Computed properties of Ga2AlB3As6 (P3m1)

Ga2AlB3As6 was modelled from Ga2AlB3N6 (P3m1; itself made from BN by substitution) by replacing N by As.

Structure relaxed by PBE+D3(BJ) in the program VASP.

Computing times, on virtual CPUs of a shared server
Method | k-points | One run
PBE+D3(BJ) (VASP) | 11×11×1 | 2.3 min on 1 CPU
One run is the wall time to compute the 12-atom cell from scratch, at fixed geometry with those k-points, plus any analysis of its bands, orbitals and charges, which differs between methods.

An atom moved by 1.2 Å as the cell relaxed, so its bonds may not be those that it was built with. The cell's proportions changed by 34% as it relaxed. A machine-learned potential finds that this structure, once disturbed, distorts and gains at least 108 meV per atom. The density of states is a broadened average over interpolated bands, and can be 20% or more from the value at the Fermi level itself.

data_Ga2AlB3As6
_symmetry_space_group_name_H-M 'P3m1'
_symmetry_Int_Tables_number 156
_cell_length_a 3.418
_cell_length_b 3.418
_cell_length_c 19.275
_cell_angle_alpha 90
_cell_angle_beta 90
_cell_angle_gamma 120
loop_
_atom_site_label
_atom_site_fract_x
_atom_site_fract_y
_atom_site_fract_z
B1 0 0 0.2051
B2 0 0 0.116
B3 0 0 0.9138
As1 0.6667 0.3333 0.0771
As2 0.3333 0.6667 0.2419
As3 0.6667 0.3333 0.3607
As4 0.3333 0.6667 0.5342
As5 0.6667 0.3333 0.7231
As6 0.3333 0.6667 0.9473
Al1 0 0 0.4473
Ga1 0 0 0.6274
Ga2 0 0 0.8063

Formation energy (eV/atom): PBE+D3(BJ) gives 0.173
Volume per atom (Å³): PBE+D3(BJ) gives 16.25
Density of states within 0.4 eV of E_F (states/eV per atom): PBE+D3(BJ) gives 0.40

It has no band gap in PBE+D3(BJ).

In PBE+D3(BJ) it is unstable against its elements.